Relaxed structures: TiW

Films of TiW with (010) faces were cut to different thicknesses. Each has the bulk's composition, and bare surfaces. Indices refer to the conventional cell of the ordered crystal (Cmmm). On the cubic axes of the simpler crystal in which Ti and W aren't told apart, (010) is of the type {110}. The in-plane lattice was held at the bulk's, and all atoms relaxed.

The (010) surface of TiW (Cmmm), 4.5 Å film, relaxed in PBEsol (VASP):
4
Lattice="3.1373 0 0 0 4.4262 0 0 0 15.252" pbc="T T F"
Ti 0 2.213 6.533
W 1.569 0 6.644
W 0 0 8.608
Ti 1.569 2.213 8.719

The (010) surface of TiW (Cmmm), 6.8 Å film, relaxed in PBEsol (VASP):
6
Lattice="3.1373 0 0 0 4.4262 0 0 0 17.504" pbc="T T F"
Ti 0 2.213 6.479
W 1.569 0 6.633
W 0 0 8.752
Ti 1.569 2.213 8.752
W 1.569 0 10.871
Ti 0 2.213 11.025

The (010) surface of TiW (Cmmm), 9.0 Å film, relaxed in PBEsol (VASP):
8
Lattice="3.1373 0 0 0 4.4262 0 0 0 19.756" pbc="T T F"
Ti 0 2.213 6.494
W 1.569 0 6.683
Ti 1.569 2.213 8.709
W 0 0 8.761
W 1.569 0 10.995
Ti 0 2.213 11.047
W 0 0 13.073
Ti 1.569 2.213 13.262

The (010) surface of TiW (Cmmm), 11.3 Å film, relaxed in PBEsol (VASP):
10
Lattice="3.1373 0 0 0 4.4262 0 0 0 22.0081" pbc="T T F"
Ti 0 2.213 6.466
W 1.569 0 6.678
Ti 1.569 2.213 8.692
W 0 0 8.782
W 1.569 0 11.004
Ti 0 2.213 11.004
W 0 0 13.226
Ti 1.569 2.213 13.316
W 1.569 0 15.33
Ti 0 2.213 15.542
